Tetragonal Li3Cl2I from first principles

Li3Cl2I was modelled from Li3Cl2Br (I4/mmm; itself made from LiCl by substitution) by replacing Br by I.

The geometry is from PBEsol (GPAW, 450 eV cutoff) under symmetry constraints. Single-point runs followed with the hybrid HSE06 (VASP) and LAK (VASP). Values from the machine-learned potential PET-OMAD-S follow a separate relaxation.

Computing times, on virtual CPUs of a shared Intel Xeon server
Method | k-points | One run
PBEsol (GPAW) | 6×6×6 | 51 s on 2 CPUs
LAK (VASP) | 6×6×6 | not given
HSE06 (VASP) | 4×4×4 | not given
PET-OMAD-S | n/a | under 1 s on 1 CPU
One run is the wall time to compute the 6-atom cell from scratch, at fixed geometry with those k-points, plus any analysis of its bands, orbitals and charges, which differs between methods.

Spin-orbit coupling is left out of the properties listed below, though the crystal holds I. The formation energy's elemental references include the I2 molecule.

{"space_group": "I4/mmm (No. 139)", "abc_angstrom": [3.883, 3.883, 15.962], "angles": [90, 90, 90], "sites": [["Li", "4e", 0, 0, 0.3207], ["Li", "2a", 0, 0, 0], ["Cl", "4e", 0, 0, 0.1707], ["I", "2b", 0, 0, 0.5]]}

At 0 K, PBEsol finds it unstable, with imaginary vibration at the zone centre (down to 95i cm⁻¹).

Band gap (eV): PBEsol gives 4.45, HSE06 gives 5.69, LAK gives 5.53
Formation energy (eV/atom): PBEsol gives −1.662, PET-OMAD-S gives −1.637
Volume per atom (Å³): PBEsol gives 20.05, PET-OMAD-S gives 19.94
Harmonic-mean electron mass (m_e): PBEsol gives 0.430, LAK gives 0.501
Harmonic-mean hole mass (m_e): PBEsol gives 0.61, LAK gives 0.66
Highest TO phonon at Γ (cm⁻¹): PBEsol gives 355, PET-OMAD-S gives 354

In PBEsol the gap is indirect; the valence edge is mainly I p; the conduction edge is mainly Li s and Cl s.